Relaxed structures: FeBiSbTe4

In a sheet of FeBiSbTe4, every Fe atom was replaced by Mn, Co or Ni. Each began in the structure of FeBiSbTe4, and the atoms and the in-plane lattice relaxed within its symmetry.

A sheet of FeBiSbTe4, spin-polarized, relaxed in PBE (GPAW):
7
Lattice="4.2452 0 0 -2.1226 3.6765 0 0 0 23.6893" pbc="T T F"
Te 0 0 6.501
Bi 2.123 1.225 8.289
Te 0 2.451 10.503
Fe 0 0 11.941
Te 2.123 1.225 13.401
Sb 0 2.451 15.485
Te 0 0 17.18

A sheet of CoBiSbTe4, spin-polarized, relaxed in PBE (GPAW):
7
Lattice="4.1399 0 0 -2.07 3.5853 0 0 0 23.6786" pbc="T T F"
Te 0 0 6.524
Bi 2.07 1.195 8.37
Te 0 2.39 10.709
Co 0 0 11.948
Te 2.07 1.195 13.202
Sb 0 2.39 15.377
Te 0 0 17.128

A sheet of CoBiSbTe4, spin-polarized, relaxed in PBEsol (VASP):
7
Lattice="4.0658 0 0 -2.0329 3.5211 0 0 0 23.6786" pbc="T T F"
Te 0 0 6.582
Bi 2.033 1.174 8.431
Te 0 2.347 10.735
Co 0 0 11.952
Te 2.033 1.174 13.175
Sb 0 2.347 15.311
Te 0 0 17.07

A sheet of NiBiSbTe4, spin-polarized, relaxed in PBE (GPAW):
7
Lattice="4.1971 0 0 -2.0986 3.6348 0 0 0 23.7033" pbc="T T F"
Te 0 0 6.589
Bi 2.099 1.212 8.406
Te 0 2.423 10.651
Ni 0 0 11.954
Te 2.099 1.212 13.286
Sb 0 2.423 15.366
Te 0 0 17.093

A sheet of NiBiSbTe4, spin-polarized, relaxed in PBEsol (VASP) (doubtful):
7
Lattice="4.0636 0 0 -2.0318 3.5192 0 0 0 23.7033" pbc="T T F"
Te 0 0 6.542
Bi 2.032 1.173 8.409
Te 0 2.346 10.695
Ni 0 0 11.965
Te 2.032 1.173 13.245
Sb 0 2.346 15.353
Te 0 0 17.133
